Relaxed structures: LuLaPt2Bi2

The amount of Pb in LuLaPt2Bi2 was varied, by putting it in place of one Bi atom (4-fold site) in cells of 24 and 12 atoms. In each cell the atoms and the lattice relaxed.

Pb substituting for Bi (4-fold site) in LuLaPt2Bi2 (R3m), 12.5% Pb, relaxed in PBE (VASP):
{"group": "R3m", "cell": {"a": 9.602, "c": 23.914}, "sites": [["Bi", "3a", 0, 0, 0.504], ["Bi", "9b", 0.0002, 0.5001, 0.5036], ["Bi", "9b", 0.167, 0.3341, 0.3309], ["La", "3a", 0, 0, 0.7506], ["La", "9b", 0.0009, 0.5005, 0.7504], ["Lu", "3a", 0, 0, 0.25], ["Lu", "9b", 0.1677, 0.3354, 0.584], ["Pb", "3a", 0, 0, 0.9978], ["Pt", "3a", 0, 0, 0.3676], ["Pt", "3a", 0, 0, 0.8792], ["Pt", "9b", 0.001, 0.5005, 0.8791], ["Pt", "9b", 0.1673, 0.3345, 0.7023]]}

Pb substituting for Bi (4-fold site) in LuLaPt2Bi2 (R3m), 25% Pb, relaxed in PBE (VASP):
12
Lattice="2.3963 4.1504 0 4.7925 0 0 -2.3963 1.3835 -16.0124" pbc="T T T"
Bi 2.396 1.383 -15.959
Lu 0 2.767 -14.023
Pt 2.396 1.383 -13.117
Bi 2.396 4.15 -12.117
La 2.396 1.383 -10.024
Pt 2.396 4.15 -8.851
Pb 4.793 2.767 -7.919
Lu 2.396 4.15 -6.01
Pt 4.793 2.767 -5.108
Bi 2.396 1.383 -4.077
La 4.793 2.767 -2.02
Pt 2.396 1.383 -0.852
